Orthorhombic MgMn2V2O8 from first principles

The starting structure is Materials Project mp-2219320.

Method
VASP relaxed the atoms and the lattice in PBE+U, with PBE PAW potentials (O, Mg, V_pv, Mn_pv), a 520 eV cutoff, Gaussian smearing of 0.05 eV, U = 3.25 eV on V d, U = 3.9 eV on Mn d and 4×4×3 k-points along the computed cell's own vectors. r2SCAN was run once at that geometry, with no U, from the same starting spins. The spins are collinear and spin–orbit coupling is left out, so no moment has an orbital part. An atom's moment is the part within a sphere round it, so the atoms' moments needn't add up to the cell's. In a test, such moments on V to Ni lay typically 0.2 to 0.4 μB from measured ordered moments. In a test, a search of spin orders like the one below ended with antiparallel spins for three in four known antiferromagnets, and with parallel ones for seven in eight ferromagnets.

Computing times, on virtual CPUs of a shared server
Method | k-points | Work | Runs | Total CPU time
PBE+U (VASP) | 4×4×3 | 1 cell of 26 atoms, relaxed | 8 | 4.6 h
r2SCAN (VASP) | 4×4×3 | 1 cell of 26 atoms, fixed geometry | 1 | 79 min
A total includes any relaxation, mostly from another method's geometry, and further runs for band edges, spin states, other properties or references, whose cells and meshes can differ.

The PBE+U formation energy is against the pure elements, each relaxed by the same method but with no U on V or Mn. It includes the fitted corrections of Wang et al. (2021) that the Materials Project uses: −0.687 eV for each O, −1.700 eV for each V and −1.668 eV for each Mn. In a test on known compounds, such values lay typically 0.05 eV per atom from measured enthalpies, and over 0.18 in one case of ten. It doesn't show whether the crystal is stable against other compounds.

Structure
The crystal is orthorhombic (Amm2). Its 26-atom cell in JSON:
{"lattice_angstrom": [[0.0, -5.8378, 0.0], [-6.5034, 0.0, 0.0], [0.0, 0.0, -8.9103]], "species": ["O", "O", "O", "O", "O", "O", "O", "O", "O", "O", "O", "O", "O", "O", "O", "O", "Mg", "Mg", "V", "V", "V", "V", "Mn", "Mn", "Mn", "Mn"], "fractional": [[0.0, 0.7924, 0.7629], [0.763, 0.0, 0.5166], [0.237, 0.0, 0.5166], [0.2434, 0.5, 0.4679], [0.0, 0.2076, 0.7629], [0.0, 0.2733, 0.2446], [0.7566, 0.5, 0.4679], [0.0, 0.7267, 0.2446], [0.5, 0.7924, 0.2629], [0.263, 0.0, 0.0166], [0.737, 0.0, 0.0166], [0.7434, 0.5, 0.9679], [0.5, 0.2076, 0.2629], [0.5, 0.2733, 0.7446], [0.2566, 0.5, 0.9679], [0.5, 0.7267, 0.7446], [0.0, 0.0, 0.3408], [0.5, 0.0, 0.8408], [0.0, 0.5, 0.3548], [0.0, 0.0, 0.6501], [0.5, 0.5, 0.8548], [0.5, 0.0, 0.1501], [0.0, 0.7425, 0.9978], [0.0, 0.2575, 0.9978], [0.5, 0.7425, 0.4978], [0.5, 0.2575, 0.4978]]}

Spin moments in μB, in the same order of atoms:
PBE+U: −0.01 0.00 0.00 0.00 0.01 0.01 0.00 −0.01 0.01 0.00 0.00 0.00 −0.01 −0.01 0.00 0.01 0.00 0.00 0.00 0.00 0.00 0.00 4.59 −4.59 −4.59 4.59
r2SCAN: −0.01 0.00 0.00 0.00 0.01 0.01 0.00 −0.01 0.01 0.00 0.00 0.00 −0.01 −0.01 0.00 0.01 0.00 0.00 0.00 0.00 0.00 0.00 4.49 −4.49 −4.49 4.49

Results
Property | Method and value
Net spin moment of the 26-atom cell | PBE+U gives 0.00 μB, r2SCAN gives 0.00 μB
Formation energy | PBE+U gives −2.391 eV/atom
Volume | PBE+U gives 13.01 Å³ per atom

In PBE+U the state given has antiparallel spins that cancel, and a gap at the computed k-points. Its spins started with sizes of 5 μB on Mn. The cell was doubled to hold this order. The crystal was first relaxed from a start with parallel spins, and two other patterns of signs were then tried at that geometry. The lower lay 7 meV per atom of Mn below the first state, so it was relaxed in its turn and is the one given. The first had parallel spins, with a net moment of 20.00 μB for this cell. So small a difference leaves the true order open. The relaxation kept the symmetry of the atoms and their starting spins. Any distortions of under 0.02 Å were then averaged out.